Relaxed structures: CuAl8

The outermost plane of Al on both faces of a (100) film of CuAl8 was replaced by Ti, Co or Ga. The film has 18 atoms in its cell. They relaxed, at the in-plane lattice that an earlier step gave it.

A (100) film of CuAl8, about 8 Å thick ({110} on the underlying cubic axes), relaxed in PBEsol:
18
Lattice="8.4128 0 0 0 3.9427 0 0 0 20.0903" pbc="T T F"
Al 0 0 6.695
Al 2.881 0 6.687
Al 5.532 0 6.687
Al 1.477 1.971 7.95
Al 6.936 1.971 7.95
Cu 4.206 1.971 8.07
Al 0 0 9.398
Al 2.84 0 9.367
Al 5.572 0 9.367
Al 1.366 1.971 10.723
Al 4.206 1.971 10.693
Al 7.047 1.971 10.723
Cu 0 0 12.02
Al 2.73 0 12.14
Al 5.683 0 12.14
Al 1.325 1.971 13.403
Al 4.206 1.971 13.395
Al 7.087 1.971 13.403

A (100) film of CuAl8, about 8 Å thick ({110} on the underlying cubic axes), with Ti for the outermost Al, relaxed in PBEsol:
18
Lattice="8.4128 0 0 0 3.9427 0 0 0 19.7166" pbc="T T F"
Ti 3.094 0 6.394
Ti 5.319 0 6.394
Ti 0 0 6.459
Al 1.5 1.971 7.628
Al 6.913 1.971 7.628
Cu 4.206 1.971 7.918
Al 0 0 9.111
Al 2.853 0 9.091
Al 5.56 0 9.091
Al 1.354 1.971 10.625
Al 4.206 1.971 10.606
Al 7.059 1.971 10.625
Cu 0 0 11.799
Al 2.707 0 12.088
Al 5.706 0 12.088
Ti 1.113 1.971 13.323
Ti 4.206 1.971 13.258
Ti 7.3 1.971 13.323

A (100) film of CuAl8, about 8 Å thick ({110} on the underlying cubic axes), with Co for the outermost Al, spin-polarized, relaxed in PBEsol:
18
Lattice="8.4128 0 0 0 3.9427 0 0 0 19.7166" pbc="T T F"
Co 0 0 6.894
Co 2.967 0 6.912
Co 5.446 0 6.912
Al 1.496 1.971 7.166
Al 6.917 1.971 7.166
Cu 4.206 1.971 7.807
Al 0 0 9.132
Al 2.815 0 9.149
Al 5.598 0 9.149
Al 1.392 1.971 10.568
Al 4.206 1.971 10.585
Al 7.021 1.971 10.568
Cu 0 0 11.909
Al 2.711 0 12.55
Al 5.702 0 12.55
Co 1.24 1.971 12.805
Co 4.206 1.971 12.823
Co 7.173 1.971 12.805

A (100) film of CuAl8, about 8 Å thick ({110} on the underlying cubic axes), with Ga for the outermost Al, relaxed in PBEsol:
18
Lattice="8.4128 0 0 0 3.9427 0 0 0 19.7166" pbc="T T F"
Ga 0 0 6.476
Ga 2.916 0 6.473
Ga 5.497 0 6.473
Al 1.496 1.971 7.735
Al 6.917 1.971 7.735
Cu 4.206 1.971 8.038
Al 0 0 9.153
Al 2.836 0 9.184
Al 5.577 0 9.184
Al 1.371 1.971 10.533
Al 7.042 1.971 10.533
Al 4.206 1.971 10.563
Cu 0 0 11.679
Al 2.71 0 11.981
Al 5.702 0 11.981
Ga 1.291 1.971 13.244
Ga 4.206 1.971 13.24
Ga 7.122 1.971 13.244
